Relaxed structures from a DFT study of Sb on Mg's site in MgF2 (P42/mnm)

They can include metastable forms and reference structures, such as a clean host or a free molecule. Learned potentials proposed many of the starting structures, and made any amorphous part.

A periodic cell (F52Mg25Sb, charge -4, atomic moments summing to 0.5 μB), relaxed in r2SCAN:
78
Lattice="9.2388 0 -3.0447 0 4.6194 -9.1341 4.6194 9.2388 0" pbc="T T T"
Mg 6.988 6.959 -10.663
F 8.399 10.211 -10.66
Mg 11.682 11.575 -10.68
F 10.206 8.422 -10.632
F 9.928 12.788 -10.567
F 8.722 6.371 -10
Mg 9.213 4.69 -9.247
Mg 4.574 4.616 -9.137
F 6.025 6.011 -9.119
F 1.48 6.087 -9.118
F 3.205 7.879 -9.137
Mg 9.232 9.272 -9.129
Mg 4.507 9.376 -9.105
F 6.204 10.506 -9.101
F 10.612 10.669 -9.073
F 3.837 11.182 -9.1
F 7.795 12.465 -9.086
F 7.632 8.171 -8.981
F 12.461 12.47 -9.032
F 10.139 8.268 -7.655
F 5.456 3.683 -7.639
F 3.749 5.554 -7.613
F 8.364 5.62 -7.583
Mg 2.253 6.898 -7.598
Mg 6.906 6.974 -7.637
F 5.43 8.299 -7.577
F 12.949 10.115 -7.588
F 8.425 10.217 -7.555
Mg 6.925 11.522 -7.595
Mg 11.557 11.551 -7.587
F 0.987 3.581 -7.347
F 3.498 9.907 -7.267
F 7.604 3.535 -6.216
F 3.268 3.177 -6.058
Mg 4.626 4.62 -6.113
Mg 9.227 4.622 -6.113
F 6.018 6.034 -6.109
F 10.629 6.009 -6.101
F 7.762 7.881 -6.111
Mg 9.271 9.194 -6.111
F 6.059 10.509 -6.08
F 10.685 10.607 -6.088
F 1.631 5.827 -6.002
F 3.238 7.707 -6.028
Mg 4.616 9.125 -5.981
F 8.782 1.778 -5.207
F 5.588 3.72 -4.684
F 9.947 8.134 -4.666
Mg 2.306 2.257 -4.602
F 10.203 3.806 -4.574
F 8.362 5.574 -4.588
Mg 6.932 6.916 -4.551
F 8.355 10.107 -4.648
Mg 7.038 2.313 -4.543
F 0.87 3.637 -4.526
F 3.797 5.461 -4.547
Mg 2.352 6.826 -4.53
Mg 11.72 6.924 -4.515
F 5.51 8.244 -4.518
F 3.176 3.141 -3.099
Mg 4.717 4.396 -3.071
F 6.103 5.886 -3.06
F 3.229 7.814 -3.13
F 7.853 7.817 -3.066
Mg 9.268 9.248 -3.053
F 6.249 10.436 -3.145
F 5.504 1.882 -3.03
F 7.758 3.454 -3.033
Mg 9.284 4.67 -3.05
F 10.638 6.041 -3.04
Sb 12.292 9.264 -3.042
Mg 4.593 9.289 -2.867
F 3.591 5.299 -1.845
F 5.606 8.195 -1.711
F 3.685 0.886 -1.492
Mg 2.229 2.255 -1.537
Mg 6.937 6.91 -1.508
F 5.54 3.761 -1.393

A periodic cell (F52Mg25Sb, charge +3), relaxed in HSE06:
78
Lattice="9.2388 0 -3.0447 0 4.6194 -9.1341 4.6194 9.2388 0" pbc="T T T"
F 8.36 5.495 -10.754
F 10.2 8.264 -10.669
F 10.161 12.931 -10.668
Mg 6.782 7.064 -10.643
F 8.397 10.049 -10.62
Mg 11.424 11.443 -10.549
F 6.049 6.013 -9.168
F 10.617 5.984 -9.202
F 7.873 7.751 -9.168
Mg 4.591 9.287 -9.152
F 7.812 12.472 -9.153
F 12.467 12.498 -9.193
Mg 4.651 4.621 -9.141
F 1.336 5.945 -9.14
F 3.203 7.828 -9.149
Mg 9.295 9.118 -9.105
F 6.003 10.716 -9.145
F 10.623 10.588 -9.049
Mg 9.24 4.615 -8.906
F 3.684 5.539 -7.66
F 5.527 8.358 -7.678
F 12.973 10.21 -7.685
F 5.505 12.979 -7.715
F 5.521 3.707 -7.609
Mg 6.918 6.939 -7.596
F 10.177 8.273 -7.573
F 8.385 10.051 -7.619
F 3.689 10.196 -7.646
Mg 7.095 11.425 -7.628
Mg 11.534 11.561 -7.579
F 8.289 5.499 -7.53
Mg 2.454 7.025 -7.529
Mg 4.659 9.28 -6.164
F 6.024 10.695 -6.154
F 3.182 3.251 -6.142
Mg 4.595 4.66 -6.116
F 5.999 6.04 -6.096
F 10.613 5.965 -6.149
F 7.865 7.817 -6.082
Mg 9.268 9.198 -6.062
F 7.838 3.163 -6.024
Mg 9.204 4.578 -6.014
F 3.25 7.893 -6.029
F 10.68 10.607 -6.036
Mg 2.329 2.296 -4.599
Mg 6.767 2.433 -4.55
F 5.478 3.806 -4.559
F 3.686 5.584 -4.606
Mg 11.41 6.833 -4.649
Mg 2.312 6.929 -4.567
Mg 6.944 6.919 -4.582
F 5.574 8.358 -4.649
F 8.342 10.15 -4.569
F 8.356 0.88 -4.463
F 0.89 3.647 -4.492
F 10.174 3.662 -4.532
F 8.336 5.5 -4.5
F 10.179 8.319 -4.518
Mg 4.624 9.241 -3.27
F 3.24 3.269 -3.129
Mg 4.568 4.74 -3.073
F 1.396 1.36 -2.986
F 6.052 1.385 -3.024
F 7.86 3.14 -3.032
Mg 9.272 4.571 -3.026
F 10.659 6.03 -3.03
F 5.99 6.107 -3.01
F 7.814 7.844 -3.01
F 3.245 7.873 -2.977
F 12.527 7.913 -3.038
Mg 9.211 9.237 -3.037
Mg 2.439 2.414 -1.63
F 5.465 3.809 -1.558
F 3.703 0.927 -1.51
F 3.662 5.593 -1.509
Mg 7.08 6.795 -1.534
F 5.503 8.363 -1.423
Sb 4.623 9.235 -0.005

A periodic cell (F52Mg25Sb, charge +2, net moment 1 μB), relaxed in HSE06:
78
Lattice="9.2388 0 -3.0447 0 4.6194 -9.1341 4.6194 9.2388 0" pbc="T T T"
F 10.183 8.291 -10.66
F 10.143 12.929 -10.656
F 8.322 5.529 -10.603
Mg 6.828 7.018 -10.638
F 8.364 10.075 -10.631
Mg 11.447 11.462 -10.582
F 10.634 6.006 -9.17
F 12.45 12.476 -9.165
Sb 0.003 4.621 -9.121
Mg 4.635 4.626 -9.135
F 1.438 6.038 -9.141
F 6.025 6.026 -9.147
F 3.229 7.85 -9.142
F 7.849 7.794 -9.146
Mg 9.271 9.155 -9.111
Mg 4.61 9.28 -9.147
F 10.618 10.6 -9.078
F 5.99 10.726 -9.142
F 7.792 12.491 -9.146
Mg 9.239 4.616 -8.958
F 5.537 8.36 -7.658
F 12.963 10.192 -7.673
F 0.919 3.705 -7.559
F 5.514 3.707 -7.614
F 3.697 5.542 -7.636
Mg 6.919 6.938 -7.597
F 10.165 8.292 -7.586
F 8.361 10.089 -7.621
F 3.694 10.179 -7.634
Mg 7.043 11.468 -7.609
Mg 11.531 11.559 -7.598
F 8.302 5.512 -7.549
Mg 2.42 7.01 -7.55
F 3.212 3.232 -6.111
F 7.827 3.192 -6.06
Mg 4.608 4.646 -6.104
F 6.008 6.031 -6.094
F 10.617 5.978 -6.134
F 7.856 7.826 -6.085
Mg 9.255 9.212 -6.074
Mg 4.65 9.268 -6.145
F 10.652 10.625 -6.067
F 6.037 10.664 -6.118
Mg 9.213 4.59 -6.033
F 3.247 7.879 -6.045
Mg 2.331 2.299 -4.58
Mg 6.819 2.39 -4.569
F 5.502 3.769 -4.558
F 3.699 5.566 -4.591
Mg 11.44 6.845 -4.628
Mg 2.313 6.929 -4.567
Mg 6.945 6.918 -4.582
F 5.562 8.344 -4.631
F 12.947 10.149 -4.617
F 8.348 10.151 -4.564
F 0.898 3.667 -4.506
F 10.168 3.678 -4.546
F 8.326 5.497 -4.52
F 10.167 8.316 -4.543
Mg 4.624 9.242 -3.227
F 3.245 3.257 -3.101
Mg 4.592 4.701 -3.067
F 1.412 1.381 -3.011
F 6.071 1.367 -3.033
F 7.873 3.132 -3.038
Mg 9.253 4.577 -3.031
F 10.634 6.008 -3.035
F 6.013 6.065 -3.031
F 7.837 7.833 -3.032
F 12.425 7.82 -3.04
F 3.23 7.852 -3.005
Mg 9.228 9.231 -3.043
Mg 2.417 2.397 -1.596
F 5.538 8.332 -1.575
F 3.719 0.928 -1.523
F 5.5 3.783 -1.548
F 3.68 5.568 -1.518
Mg 7.036 6.839 -1.54

A periodic cell (F52Mg25Sb, charge +1), relaxed in HSE06:
78
Lattice="9.2388 0 -3.0447 0 4.6194 -9.1341 4.6194 9.2388 0" pbc="T T T"
F 10.178 8.321 -10.655
F 8.33 5.523 -10.578
Mg 6.88 6.961 -10.646
F 8.342 10.089 -10.631
Mg 11.449 11.476 -10.614
F 10.106 12.919 -10.639
F 10.637 6.04 -9.152
Mg 4.629 9.29 -9.158
F 12.423 12.475 -9.155
Mg 4.611 4.634 -9.136
F 6.008 6.027 -9.141
F 1.479 6.15 -9.141
F 7.846 7.805 -9.142
F 3.267 7.879 -9.145
Mg 9.261 9.171 -9.121
F 10.613 10.607 -9.099
F 5.976 10.758 -9.145
F 7.758 12.511 -9.143
Sb 4.724 13.747 -9.139
Mg 9.229 4.63 -8.983
F 5.548 8.368 -7.662
F 12.957 10.185 -7.688
F 5.507 3.706 -7.628
F 3.7 5.54 -7.615
F 8.3 5.522 -7.553
Mg 6.917 6.937 -7.611
Mg 2.397 7.008 -7.578
F 10.159 8.303 -7.598
F 8.346 10.105 -7.635
F 3.705 10.18 -7.633
Mg 7.018 11.493 -7.578
Mg 11.531 11.558 -7.614
F 0.993 3.644 -7.315
F 3.281 3.187 -6.076
F 7.824 3.202 -6.086
Mg 4.626 4.627 -6.096
Mg 9.22 4.592 -6.052
F 6.01 6.026 -6.106
F 10.621 5.985 -6.131
F 7.846 7.832 -6.101
F 3.246 7.872 -6.066
Mg 9.244 9.223 -6.087
Mg 4.648 9.261 -6.145
F 6.076 10.603 -6.085
F 10.637 10.63 -6.095
F 12.952 10.145 -4.664
Mg 2.333 2.303 -4.57
Mg 6.877 2.331 -4.582
F 5.535 3.728 -4.567
F 10.169 3.703 -4.562
F 3.715 5.548 -4.587
F 8.323 5.492 -4.552
Mg 2.318 6.928 -4.571
Mg 6.944 6.918 -4.593
Mg 11.454 6.857 -4.616
F 5.546 8.326 -4.645
F 10.148 8.314 -4.577
F 8.35 10.142 -4.558
F 0.908 3.684 -4.507
Mg 4.617 9.252 -3.213
F 3.257 3.247 -3.082
Mg 4.625 4.662 -3.07
F 6.064 5.988 -3.073
F 7.899 7.791 -3.077
Mg 9.244 9.222 -3.051
F 1.414 1.412 -3.035
F 6.062 1.362 -3.04
F 7.866 3.143 -3.046
Mg 9.232 4.574 -3.04
F 10.601 5.976 -3.046
F 3.208 7.846 -3.036
F 12.293 7.782 -3.044
F 5.619 8.265 -1.833
Mg 2.396 2.392 -1.572
Mg 7.014 6.868 -1.577
F 3.717 0.925 -1.537
F 5.538 3.758 -1.539
F 3.704 5.562 -1.542

A periodic cell (F52Mg25Sb, net moment 1 μB), relaxed in HSE06:
78
Lattice="9.2388 0 -3.0447 0 4.6194 -9.1341 4.6194 9.2388 0" pbc="T T T"
Mg 6.892 6.937 -10.619
F 10.151 8.304 -10.637
F 8.338 10.118 -10.639
Mg 11.465 11.484 -10.612
F 10.129 12.933 -10.625
F 8.192 5.582 -10.197
Mg 4.648 9.28 -9.165
Mg 4.602 4.642 -9.131
F 10.658 6.043 -9.118
F 1.604 6.099 -9.149
F 5.914 6.092 -9.092
F 3.269 7.893 -9.142
F 7.778 7.898 -9.101
Mg 9.225 9.203 -9.115
F 10.605 10.604 -9.106
F 6.022 10.692 -9.149
F 12.434 12.422 -9.117
F 7.811 12.491 -9.143
Mg 9.223 4.626 -8.936
F 12.948 10.165 -7.715
F 5.52 3.716 -7.631
F 3.707 5.532 -7.585
Mg 6.914 6.936 -7.603
Mg 2.385 6.99 -7.577
F 10.144 8.314 -7.603
F 5.536 8.364 -7.644
F 8.331 10.149 -7.616
F 3.707 10.175 -7.647
Mg 11.527 11.545 -7.607
Mg 6.964 11.552 -7.603
F 8.308 5.533 -7.481
F 0.964 3.702 -7.275
Mg 4.641 9.27 -6.162
F 3.281 3.193 -6.078
F 7.808 3.226 -6.094
Mg 4.641 4.615 -6.092
F 6.02 6.018 -6.09
F 10.631 5.977 -6.112
F 7.849 7.837 -6.096
F 3.239 7.875 -6.075
Mg 9.231 9.237 -6.094
F 6.066 10.623 -6.092
F 10.595 10.657 -6.108
Mg 9.23 4.582 -6.024
F 12.911 10.149 -4.899
F 5.559 8.32 -4.702
Mg 2.345 2.309 -4.581
Mg 6.912 2.297 -4.582
F 5.545 3.704 -4.571
F 3.728 5.537 -4.583
Mg 2.317 6.926 -4.571
Mg 6.956 6.919 -4.583
Mg 11.486 6.861 -4.61
F 10.163 8.319 -4.601
F 8.353 10.137 -4.555
F 0.923 3.69 -4.472
F 10.166 3.679 -4.54
F 8.333 5.487 -4.543
Mg 4.644 9.233 -3.248
F 1.435 1.434 -3.073
F 3.267 3.248 -3.081
Mg 4.648 4.648 -3.072
F 6.091 5.958 -3.084
F 3.213 7.812 -3.069
F 7.957 7.76 -3.094
Mg 9.27 9.21 -3.056
F 6.061 1.361 -3.043
F 7.853 3.157 -3.037
Mg 9.222 4.572 -3.022
F 10.601 5.959 -3.045
F 12.269 7.748 -3.04
F 5.683 8.279 -1.991
F 3.742 0.918 -1.562
Mg 2.405 2.367 -1.576
F 3.72 5.548 -1.55
Mg 6.981 6.915 -1.568
F 5.534 3.734 -1.548
Sb 4.633 9.221 -0.008

A periodic cell (F52Mg25Sb, charge -1), relaxed in HSE06:
78
Lattice="9.2388 0 -3.0447 0 4.6194 -9.1341 4.6194 9.2388 0" pbc="T T T"
F 10.12 12.921 -10.657
Mg 6.887 6.949 -10.639
F 10.152 8.306 -10.625
F 8.348 10.135 -10.638
Mg 11.496 11.471 -10.576
F 8.276 5.61 -10.363
F 1.505 6.224 -9.19
F 3.25 7.901 -9.161
Mg 4.62 9.277 -9.155
Mg 4.603 4.617 -9.139
F 5.98 6.034 -9.117
F 10.68 5.994 -9.131
F 7.785 7.894 -9.128
Mg 9.244 9.206 -9.119
F 6.036 10.633 -9.149
F 10.626 10.594 -9.083
F 7.82 12.457 -9.142
F 12.329 12.514 -9.095
Mg 9.251 4.574 -9.004
F 12.984 10.169 -7.819
F 5.462 3.68 -7.662
F 5.509 8.284 -7.675
F 3.715 5.53 -7.604
F 8.388 5.629 -7.583
Mg 6.933 6.93 -7.618
Mg 2.365 6.955 -7.607
F 10.132 8.3 -7.596
F 3.723 10.124 -7.604
F 8.359 10.13 -7.647
Mg 6.963 11.501 -7.589
Mg 11.572 11.56 -7.552
F 5.588 12.428 -6.745
F 7.544 3.595 -6.151
F 3.362 3.144 -6.066
Mg 4.667 4.593 -6.098
F 6.028 6.025 -6.098
F 10.631 6.016 -6.095
F 3.227 7.837 -6.093
F 7.833 7.837 -6.078
Mg 4.683 9.191 -6.145
Mg 9.214 9.256 -6.08
F 10.561 10.678 -6.106
Mg 9.167 4.662 -6.03
F 6.292 10.277 -6.041
F 8.382 1.514 -5.416
Mg 2.292 2.305 -4.64
Mg 6.925 2.344 -4.588
F 10.138 3.74 -4.571
F 3.732 5.551 -4.586
Mg 2.315 6.929 -4.568
Mg 6.925 6.934 -4.558
Mg 11.487 6.889 -4.579
F 5.467 8.232 -4.593
F 10.142 8.316 -4.568
F 5.52 3.721 -4.524
F 8.345 5.574 -4.502
F 8.406 10.173 -4.533
F 0.86 3.676 -4.346
Mg 4.612 9.298 -3.169
F 1.567 1.323 -3.105
F 3.232 3.264 -3.098
Mg 4.619 4.644 -3.062
F 7.874 7.827 -3.055
F 6.035 1.403 -3.036
F 7.824 3.225 -3.02
Mg 9.233 4.579 -3.021
F 6.069 5.969 -3.047
F 10.602 5.951 -3.017
F 12.342 7.615 -2.997
F 3.176 7.875 -3.044
Mg 9.25 9.245 -3.041
Sb 13.84 9.233 -3.04
F 5.571 8.257 -1.804
Mg 2.352 2.38 -1.609
F 3.706 5.547 -1.556
F 3.741 0.94 -1.521
F 5.508 3.725 -1.536
Mg 6.962 6.913 -1.536

A periodic cell (F52Mg25Sb, charge -2, net moment 1 μB), relaxed in HSE06:
78
Lattice="9.2388 0 -3.0447 0 4.6194 -9.1341 4.6194 9.2388 0" pbc="T T T"
Mg 6.922 6.825 -10.731
F 8.409 10.107 -10.667
F 10.198 8.312 -10.65
Mg 11.506 11.42 -10.625
F 9.978 12.67 -10.557
F 8.519 5.955 -10.18
F 1.577 6.083 -9.178
Mg 4.616 4.577 -9.144
Mg 9.321 4.631 -9.116
F 6.003 5.995 -9.146
F 3.306 7.864 -9.149
F 7.729 7.995 -9.09
Mg 4.68 9.242 -9.143
Mg 9.262 9.16 -9.139
F 10.689 10.529 -9.084
F 6.034 10.691 -9.129
F 7.856 12.421 -9.103
F 12.446 12.46 -9.113
Mg 6.977 6.913 -7.666
F 13.009 10.145 -7.674
F 5.557 3.704 -7.643
F 3.761 5.513 -7.62
F 8.392 5.54 -7.561
Mg 2.316 6.869 -7.641
F 5.563 8.315 -7.62
F 10.175 8.274 -7.617
F 3.741 10.088 -7.587
F 8.395 10.111 -7.632
Mg 7.046 11.494 -7.57
Mg 11.588 11.532 -7.621
F 1.259 3.62 -7.14
F 7.825 3.296 -6.169
F 10.575 10.686 -6.155
Mg 9.288 4.596 -6.095
Mg 4.661 4.651 -6.127
F 10.691 5.987 -6.112
F 6.048 6.067 -6.142
F 3.272 7.817 -6.12
F 7.891 7.805 -6.121
Mg 4.681 9.194 -6.096
Mg 9.268 9.212 -6.099
F 6.14 10.518 -6.074
F 3.456 3.092 -6.008
F 1.558 5.989 -6.026
F 12.835 10.311 -4.93
F 5.701 3.925 -4.688
Mg 2.377 2.275 -4.575
Mg 6.894 2.392 -4.645
F 10.188 3.684 -4.595
F 3.782 5.511 -4.559
F 8.382 5.49 -4.582
Mg 2.39 6.912 -4.581
Mg 6.991 6.916 -4.581
Mg 11.601 6.854 -4.611
F 5.573 8.287 -4.601
F 10.221 8.315 -4.627
F 8.315 10.022 -4.584
F 0.955 3.667 -4.511
F 5.565 1.942 -3.286
F 1.474 1.392 -3.077
F 3.248 3.231 -3.059
F 7.853 3.173 -3.079
Mg 4.737 4.537 -3.073
Mg 9.269 4.53 -3.062
F 6.158 5.933 -3.065
F 10.67 5.92 -3.081
F 3.265 7.82 -3.133
F 8.008 7.776 -3.121
Mg 4.674 9.248 -3.054
Mg 9.429 9.267 -3.054
Sb 13.231 8.512 -3.003
F 6.844 0.316 -2.51
F 5.734 8.204 -1.855
F 3.814 0.876 -1.557
F 3.781 5.466 -1.589
Mg 7.069 6.913 -1.565
Mg 2.374 2.275 -1.534
F 5.619 3.735 -1.486

A periodic cell (F52Mg25Sb, charge -3), relaxed in HSE06:
78
Lattice="9.2388 0 -3.0447 0 4.6194 -9.1341 4.6194 9.2388 0" pbc="T T T"
Mg 6.902 6.817 -10.76
F 10.2 8.319 -10.656
F 8.398 10.082 -10.659
Mg 11.561 11.442 -10.591
F 10.056 12.753 -10.551
F 8.501 6 -10.218
Mg 9.287 4.567 -9.279
F 6 5.996 -9.164
F 1.534 6.096 -9.173
F 3.304 7.827 -9.156
Mg 4.619 4.579 -9.143
F 10.727 6.043 -9.071
F 7.727 8.002 -9.072
Mg 4.653 9.238 -9.117
Mg 9.266 9.15 -9.14
F 10.664 10.543 -9.07
F 5.998 10.726 -9.126
F 7.938 12.355 -9.109
F 12.457 12.42 -8.968
Mg 6.978 6.9 -7.672
F 5.543 3.699 -7.632
F 3.764 5.514 -7.623
F 8.384 5.54 -7.606
Mg 2.292 6.851 -7.638
F 5.569 8.314 -7.605
F 10.175 8.293 -7.608
F 8.372 10.094 -7.627
F 12.979 10.086 -7.622
Mg 7.05 11.505 -7.577
Mg 11.58 11.489 -7.561
F 3.702 9.992 -7.538
F 1.534 3.795 -7.118
F 7.775 3.334 -6.159
Mg 4.649 4.637 -6.124
Mg 9.271 4.587 -6.145
F 10.674 5.987 -6.105
F 6.032 6.069 -6.148
F 3.28 7.773 -6.116
F 7.887 7.788 -6.126
Mg 9.24 9.208 -6.093
F 6.095 10.563 -6.099
F 10.539 10.685 -6.113
F 3.541 3.011 -5.959
Mg 4.673 9.17 -6.044
F 8.24 1.204 -4.938
F 5.717 3.97 -4.676
F 10.222 8.322 -4.67
Mg 2.355 2.279 -4.578
Mg 6.867 2.404 -4.611
F 0.954 3.684 -4.558
F 10.173 3.687 -4.614
F 3.743 5.469 -4.565
F 8.355 5.465 -4.612
Mg 2.363 6.892 -4.585
Mg 6.991 6.915 -4.569
Mg 11.615 6.867 -4.604
F 5.595 8.282 -4.591
F 8.273 9.98 -4.562
F 5.469 2.031 -3.269
F 8.154 7.666 -3.158
F 3.283 7.78 -3.184
F 1.418 1.446 -3.104
F 7.816 3.222 -3.064
Mg 4.725 4.509 -3.059
Mg 9.267 4.535 -3.082
F 10.642 5.91 -3.072
Mg 9.467 9.259 -3.063
F 3.208 3.236 -3.05
F 6.129 5.952 -3.042
Sb 13.181 8.352 -2.982
Mg 4.651 9.211 -2.882
F 6.876 0.422 -2.717
F 6.077 8.38 -1.972
F 3.804 0.86 -1.564
F 3.755 5.415 -1.588
Mg 7.108 6.913 -1.574
Mg 2.334 2.243 -1.543
F 5.626 3.752 -1.45

A periodic cell (F52Mg25Sb, charge -4, net moment 1 μB), relaxed in HSE06:
78
Lattice="9.2388 0 -3.0447 0 4.6194 -9.1341 4.6194 9.2388 0" pbc="T T T"
Mg 6.822 7.017 -10.603
F 10.1 8.397 -10.629
F 8.255 10.134 -10.607
Mg 11.525 11.58 -10.572
F 10.086 12.984 -10.518
F 8.275 5.946 -10.281
Mg 9.194 4.626 -9.302
Mg 4.513 9.44 -9.153
Mg 4.49 4.66 -9.093
F 5.893 6.075 -9.082
F 1.496 6.167 -9.147
F 10.556 6.179 -9.074
Mg 9.185 9.276 -9.108
F 10.588 10.667 -9.064
F 7.826 12.418 -9.121
F 3.288 7.843 -9.032
F 7.687 8.026 -9.036
F 7.809 3.219 -8.919
F 6.222 10.447 -8.786
F 5.453 3.725 -7.606
F 8.287 5.587 -7.624
Mg 2.241 6.927 -7.606
Mg 6.87 6.952 -7.615
Mg 11.505 6.967 -7.627
F 10.138 8.41 -7.602
F 12.905 10.126 -7.588
F 3.695 5.538 -7.51
F 5.458 8.31 -7.538
F 3.597 10.049 -7.484
F 8.415 10.214 -7.542
Mg 11.521 11.541 -7.517
Mg 7.007 11.601 -7.508
F 1.514 3.918 -7.034
F 10.513 6.123 -6.167
F 7.623 3.464 -6.109
Mg 9.195 4.646 -6.146
F 6.021 6.034 -6.087
F 3.197 7.83 -6.075
F 7.831 7.887 -6.14
Mg 9.224 9.28 -6.057
Mg 4.636 4.622 -6.026
Mg 4.608 9.229 -6.028
F 6.033 10.631 -6.021
F 10.549 10.719 -6.03
F 3.476 3.04 -5.932
F 8.312 1.378 -4.958
F 8.401 5.585 -4.657
F 10.024 3.712 -4.578
Mg 11.489 6.878 -4.561
Mg 7.008 7.016 -4.577
F 5.548 8.322 -4.605
F 10.13 8.355 -4.64
Mg 2.302 2.327 -4.536
Mg 6.873 2.423 -4.519
F 5.472 3.747 -4.484
F 0.909 3.752 -4.515
F 3.656 5.527 -4.548
F 8.277 10.059 -4.501
F 6.279 5.826 -3.327
F 3.224 7.8 -3.17
F 1.379 1.523 -3.067
F 3.292 3.154 -3.084
Mg 9.159 4.659 -3.053
F 8.14 7.654 -3.135
F 5.975 1.45 -3.021
F 7.726 3.333 -2.988
Sb 13.132 8.33 -3.016
Mg 9.283 9.191 -3.004
Mg 4.56 4.76 -2.933
F 10.477 6.054 -2.932
Mg 4.604 9.237 -2.801
F 6.137 8.444 -2.086
F 2.995 5.051 -1.57
F 3.726 0.95 -1.534
Mg 2.296 2.388 -1.506
F 5.411 3.703 -1.47
F 4.944 6.129 -1.542
Mg 6.766 6.81 -1.479

A periodic cell (F52Mg25Sb, charge -5), relaxed in HSE06:
78
Lattice="9.2388 0 -3.0447 0 4.6194 -9.1341 4.6194 9.2388 0" pbc="T T T"
Mg 6.892 6.982 -10.703
Mg 11.657 11.582 -10.695
F 10.238 8.437 -10.65
F 8.399 10.177 -10.637
F 9.849 12.585 -10.44
F 8.654 6.507 -10.066
Mg 9.079 4.756 -9.477
Mg 4.583 4.609 -9.159
F 6.01 6.033 -9.104
F 1.543 6.07 -9.136
F 3.228 7.913 -9.138
Mg 9.252 9.246 -9.117
F 3.776 11.193 -9.125
F 7.743 12.512 -9.057
F 12.432 12.471 -9.056
Mg 4.515 9.427 -9.048
F 6.191 10.566 -9.036
F 10.661 10.592 -9.036
F 7.639 8.236 -8.884
F 5.436 3.675 -7.656
F 8.378 5.627 -7.651
F 3.749 5.57 -7.639
Mg 2.274 6.923 -7.618
Mg 6.915 6.987 -7.639
F 10.137 8.248 -7.649
Mg 11.575 11.539 -7.589
F 5.41 8.299 -7.545
F 12.971 10.102 -7.539
F 8.463 10.248 -7.539
Mg 6.952 11.536 -7.548
F 0.995 3.556 -7.297
F 3.559 9.959 -7.221
F 7.615 3.553 -6.295
Mg 4.613 4.649 -6.15
Mg 9.243 4.58 -6.179
F 10.661 5.919 -6.154
F 1.574 5.857 -6.074
F 6.015 6.06 -6.143
F 7.723 7.906 -6.104
Mg 9.275 9.188 -6.099
F 10.671 10.621 -6.096
F 3.298 3.157 -6.016
F 3.226 7.715 -6.031
F 6.117 10.465 -6.045
Mg 4.633 9.118 -5.927
F 8.7 1.819 -5.164
F 5.671 3.856 -4.807
F 9.903 7.946 -4.808
Mg 2.313 2.213 -4.56
F 10.211 3.783 -4.577
F 3.787 5.456 -4.584
F 8.365 5.542 -4.636
Mg 2.337 6.792 -4.552
Mg 6.932 6.886 -4.552
F 8.427 10.073 -4.561
Mg 6.957 2.33 -4.514
F 0.882 3.555 -4.515
Mg 11.707 6.906 -4.537
F 5.516 8.204 -4.498
F 3.129 3.16 -3.088
Mg 4.784 4.301 -3.063
Mg 9.281 4.654 -3.074
F 6.138 5.847 -3.055
F 10.62 6.01 -3.051
F 3.204 7.806 -3.138
F 7.89 7.753 -3.062
Mg 9.417 9.047 -3.056
F 6.223 10.415 -3.08
F 5.487 2.381 -3.029
F 7.787 3.461 -3.039
Sb 12.124 9.283 -3.022
Mg 4.508 9.306 -2.702
F 3.642 5.312 -1.904
F 5.616 8.149 -1.726
F 3.783 0.875 -1.56
Mg 2.283 2.257 -1.541
Mg 6.947 6.884 -1.487
F 5.597 3.884 -1.242

A periodic cell (F52Mg25Sb, charge +3), relaxed in DD-RSH-CAM:
78
Lattice="9.2388 0 -3.0447 0 4.6194 -9.1341 4.6194 9.2388 0" pbc="T T T"
F 8.376 5.481 -10.787
F 10.199 8.267 -10.665
F 10.16 12.94 -10.663
Mg 6.769 7.077 -10.645
F 8.42 10.046 -10.624
Mg 11.428 11.45 -10.544
F 6.042 6.032 -9.169
F 10.618 5.985 -9.194
F 3.186 7.815 -9.152
F 7.853 7.764 -9.167
Mg 4.584 9.288 -9.151
F 7.831 12.442 -9.152
F 12.468 12.494 -9.181
Mg 4.649 4.626 -9.141
F 1.313 5.925 -9.138
Mg 9.297 9.118 -9.104
F 10.634 10.598 -9.051
F 6.034 10.691 -9.148
Mg 9.238 4.615 -8.896
F 3.689 5.539 -7.654
F 5.508 8.362 -7.675
F 12.972 10.199 -7.685
F 5.492 12.992 -7.749
F 5.519 3.723 -7.611
Mg 6.914 6.94 -7.596
F 10.177 8.276 -7.577
F 8.4 10.044 -7.617
F 3.691 10.189 -7.644
Mg 7.106 11.409 -7.632
Mg 11.526 11.561 -7.571
F 8.302 5.5 -7.529
Mg 2.448 7.02 -7.532
Mg 4.656 9.278 -6.166
F 6.04 10.686 -6.155
F 3.19 3.231 -6.147
Mg 4.594 4.664 -6.117
F 6.007 6.045 -6.095
F 10.623 5.98 -6.139
F 7.856 7.813 -6.082
Mg 9.269 9.193 -6.061
F 7.822 3.172 -6.023
Mg 9.207 4.58 -6.013
F 3.239 7.879 -6.038
F 10.672 10.627 -6.031
Mg 2.337 2.297 -4.607
F 5.462 3.814 -4.561
F 3.686 5.581 -4.601
Mg 11.417 6.839 -4.645
Mg 2.312 6.929 -4.567
Mg 6.948 6.918 -4.582
F 5.56 8.358 -4.649
F 8.344 10.135 -4.567
Mg 6.755 2.45 -4.547
F 0.891 3.659 -4.492
F 10.171 3.668 -4.534
F 8.355 5.496 -4.503
F 10.174 8.319 -4.524
F 8.37 0.87 -4.428
Mg 4.625 9.243 -3.28
F 3.229 3.259 -3.126
Mg 4.565 4.74 -3.073
F 1.394 1.364 -2.998
F 6.034 1.414 -3.026
F 7.831 3.164 -3.03
Mg 9.279 4.571 -3.027
F 10.677 6.043 -3.026
F 6.012 6.091 -3.011
F 7.823 7.824 -3.009
F 3.244 7.873 -2.985
F 12.547 7.935 -3.037
Mg 9.213 9.231 -3.037
Mg 2.434 2.406 -1.633
F 5.443 3.81 -1.554
F 3.704 0.918 -1.514
F 3.663 5.589 -1.513
Mg 7.095 6.779 -1.533
F 5.491 8.374 -1.395
Sb 4.624 9.234 -0.005
